LiSrAs (P63/mmc)

The starting structure is a calculated one from the Open Quantum Materials Database.

Method
The geometry is from HSE06 (VASP, 520 eV cutoff) under symmetry constraints. Values from r2SCAN (VASP) and the machine-learned potential SevenNet-l3i5+D3(BJ) follow a separate relaxation.

Computing times, on virtual CPUs of a shared AMD EPYC server
Method | k-points | One run
HSE06 (VASP) | 4×4×2 | 4.5 min on 1 CPU
r2SCAN (VASP) | 7×7×4 | 98 s on 1 CPU
mBJ (VASP) | 7×7×4 | 68 s on 1 CPU
DD-RSH-CAM (VASP) | 4×4×2 | 2 min on 2 CPUs
HSE06+BSE (VASP) | 8×8×4 | 17 min on 16 CPUs
SevenNet-l3i5+D3(BJ) | n/a | under 1 s on 1 CPU
One run is the wall time to compute the 6-atom cell from scratch, at fixed geometry with those k-points, plus any analysis of its bands, orbitals and charges, which differs between methods. One run of DD-RSH-CAM (VASP) leaves out the run for its permittivity. Semilocal runs correct the energies, forces and stresses of HSE06 (VASP) for a coarse k-mesh, and a single run's time leaves them out. The time of a method with +BSE in its name includes its semilocal bands and screening, but not the run whose gap it borrows.

Optical values are for the mean permittivity over polarisations, from direct transitions, broadened by 0.1 eV or more, and lack excitons, local fields and phonons. They have a k-mesh of their own (12×12×8), which can leave them a few per cent off. For HSE06 they come from its own bands, often on a coarser mesh. The onset of absorption is not the band gap. In tests on known crystals, it was typically 23% too low in PBEsol and 8% too low in r2SCAN, but 9% too high with the hybrid HSE06. The HSE06 k-mesh is coarse, which can put its gap about 0.05 eV off.

Structure
The crystal is hexagonal (P63/mmc). Its primitive cell in extended XYZ format, in Å:
6
Lattice="4.478 0 0 -2.239 3.8781 0 0 0 8.1839" pbc="T T T"
Li 0 2.585 2.046
Li 2.239 1.293 6.138
As 0 2.585 6.138
As 2.239 1.293 2.046
Sr 0 0 0
Sr 0 0 4.092

Stability
At 0 K, PBEsol in the program VASP finds no imaginary vibration at the zone centre, though SOGGA11 in the program VASP finds it unstable, with imaginary vibration at the zone centre (down to 176i cm⁻¹).

Properties
Property | Method and value
Band gap (eV) | HSE06 gives 1.91, r2SCAN gives 1.64
Formation energy (eV/atom) | HSE06 gives −1.159, r2SCAN gives −1.222, SevenNet-l3i5+D3(BJ) gives −1.071
Volume per atom (Å³) | HSE06 gives 23.69, r2SCAN gives 23.73, SevenNet-l3i5+D3(BJ) gives 22.84
Onset of strong absorption (10 per μm), in eV | HSE06 gives 2.91, r2SCAN gives 2.55

In HSE06 the valence edge is mainly As p; the conduction edge is mainly Sr d. Local-orbital LDA in the program SIESTA disagrees on the band gap, giving 0.98 eV. LDA in the program Quantum ESPRESSO disagrees on the band gap, giving 1.00 eV.

Experiment
A sample of this composition has been made, with a cell that fits Pnma (Feng et al., 2013).